Tetragonal RuIrO4 from first principles

This crystal was built from RuO2 (P42/mnm) by replacing 50% of the Ru by Ir in an ordered pattern.

How was it computed?
r2SCAN: meta-GGA DFT (our DFT code), gave the structure
HSE06: hybrid DFT (our DFT code), relaxed for itself
MACE-MPA-0: machine-learned potential, relaxed for itself

Computing times, on virtual CPUs of a shared AMD EPYC server
Method | k-points | One run
r2SCAN (our DFT code) | 7×7×7 | 79 s on 1 CPU
r2SCAN (VASP) | 7×7×7 | not given
r2SCAN+rVV10 (our DFT code) | 7×7×7 | 48 s on 1 CPU
HSE06 (our DFT code) | 7×7×7 | 79 s on 8 CPUs
HISS (our DFT code) | 7×7×7 | 2 min on 6 CPUs
MACE-MPA-0 | n/a | under 1 s on 1 CPU
PBEsol+DMFT (w2dynamics) | 8×8×8 | not given
One run is the wall time to compute the 12-atom cell from scratch, at fixed geometry with those k-points, plus any analysis of its bands, orbitals and charges, which differs between methods. DMFT's k-points and times are for primitive cells, which can have fewer atoms, and one run covers its bands and all the iterations of its loop.

HSE06 tends to make a metal's bands too wide and its moments too large, so a GGA is often nearer to measurement. The density of states is a broadened average over interpolated bands, and can be 20% or more from the value at the Fermi level itself.

Where are the atoms?
The crystal is tetragonal (I41md). Its primitive cell in extended XYZ format, in Å:
12
Lattice="4.4814 0 3.1365 0 4.4814 3.1365 -4.4814 0 3.1365" pbc="T T T"
O -3.108 1.374 3.14
O 1.38 1.38 3.133
O -1.374 3.108 3.14
O -1.38 3.102 6.269
O 0.867 3.615 7.845
O 0.861 3.62 4.701
O -0.867 0.867 4.708
O -0.861 0.861 1.565
Ru 0 0 6.267
Ru -2.241 2.241 4.699
Ir 0 0 3.143
Ir 2.241 2.241 4.711

What does the calculation predict?
Method | Formation energy (eV/atom) | Volume per atom (Å³) | Bulk modulus (GPa) | Density of states within 0.4 eV of E_F (states/eV per atom)
r2SCAN | −1.079 | 10.50 | 293 | 0.46
HSE06 | −0.880 | 10.32 | 311 | 0.32
MACE-MPA-0 | −1.059 | 11.02 | 249 | n/a

It has no band gap in r2SCAN, and the states at the Fermi level are mainly O p, Ru d and Ir d. It has none in HSE06 or HISS either. Local-orbital LDA in the program SIESTA disagrees on the formation energy, giving −1.465 eV/atom. Dynamical mean-field theory (PBEsol+DMFT in w2dynamics; U = 4.8 eV and J = 0.62 eV on Ru d; a static U of 8 eV on O p) describes the paramagnet at 600 K. Such results depend on U and J, and some true Mott insulators stay metals. The paramagnet is a Fermi liquid. It has a mass enhancement of 1.3 and no large unscreened d moment.

What is known of its stability?
At 0 K, PBEsol in our DFT code finds no imaginary vibration at the zone centre. Its r2SCAN energy of mixing from RuO2 and IrO2 in the P42/mnm structure is −13 meV/atom.